Relaxed structures: HfMoZrCN2

Hydrostatic pressure was applied to HfMoZrCN2. The atoms and the lattice relaxed at each pressure.

HfMoZrCN2 (Cmcm), at 4 GPa, relaxed in r2SCAN:
{"group": "Cmcm", "cell": {"a": 4.507, "b": 13.503, "c": 4.487}, "sites": [["C", "4c", 0, 0.2462, 0.25], ["Hf", "4c", 0, 0.0842, 0.25], ["Mo", "4c", 0, 0.4064, 0.25], ["N", "4c", 0, 0.0797, 0.75], ["N", "4c", 0, 0.4213, 0.75], ["Zr", "4c", 0, 0.2498, 0.75]]}

HfMoZrCN2 (Cmcm), at 4 GPa, relaxed in PBEsol:
{"group": "Cmcm", "cell": {"a": 4.473, "b": 13.392, "c": 4.46}, "sites": [["C", "4c", 0, 0.2474, 0.25], ["Hf", "4c", 0, 0.084, 0.25], ["Mo", "4c", 0, 0.4073, 0.25], ["N", "4c", 0, 0.0806, 0.75], ["N", "4c", 0, 0.4219, 0.75], ["Zr", "4c", 0, 0.25, 0.75]]}

HfMoZrCN2 (Cmcm), at 8 GPa, relaxed in r2SCAN:
{"group": "Cmcm", "cell": {"a": 4.486, "b": 13.44, "c": 4.469}, "sites": [["C", "4c", 0, 0.2462, 0.25], ["Hf", "4c", 0, 0.0841, 0.25], ["Mo", "4c", 0, 0.4067, 0.25], ["N", "4c", 0, 0.0799, 0.75], ["N", "4c", 0, 0.4215, 0.75], ["Zr", "4c", 0, 0.2498, 0.75]]}

HfMoZrCN2 (Cmcm), at 8 GPa, relaxed in PBEsol:
{"group": "Cmcm", "cell": {"a": 4.453, "b": 13.331, "c": 4.441}, "sites": [["C", "4c", 0, 0.2475, 0.25], ["Hf", "4c", 0, 0.0839, 0.25], ["Mo", "4c", 0, 0.4076, 0.25], ["N", "4c", 0, 0.0807, 0.75], ["N", "4c", 0, 0.422, 0.75], ["Zr", "4c", 0, 0.2501, 0.75]]}

HfMoZrCN2 (Cmcm), at 16 GPa, relaxed in r2SCAN:
{"group": "Cmcm", "cell": {"a": 4.449, "b": 13.325, "c": 4.434}, "sites": [["C", "4c", 0, 0.2464, 0.25], ["Hf", "4c", 0, 0.084, 0.25], ["Mo", "4c", 0, 0.4071, 0.25], ["N", "4c", 0, 0.0801, 0.75], ["N", "4c", 0, 0.4219, 0.75], ["Zr", "4c", 0, 0.25, 0.75]]}

HfMoZrCN2 (Cmcm), at 16 GPa, relaxed in PBEsol:
{"group": "Cmcm", "cell": {"a": 4.417, "b": 13.222, "c": 4.407}, "sites": [["C", "4c", 0, 0.2476, 0.25], ["Hf", "4c", 0, 0.0838, 0.25], ["Mo", "4c", 0, 0.408, 0.25], ["N", "4c", 0, 0.0808, 0.75], ["N", "4c", 0, 0.4222, 0.75], ["Zr", "4c", 0, 0.2502, 0.75]]}
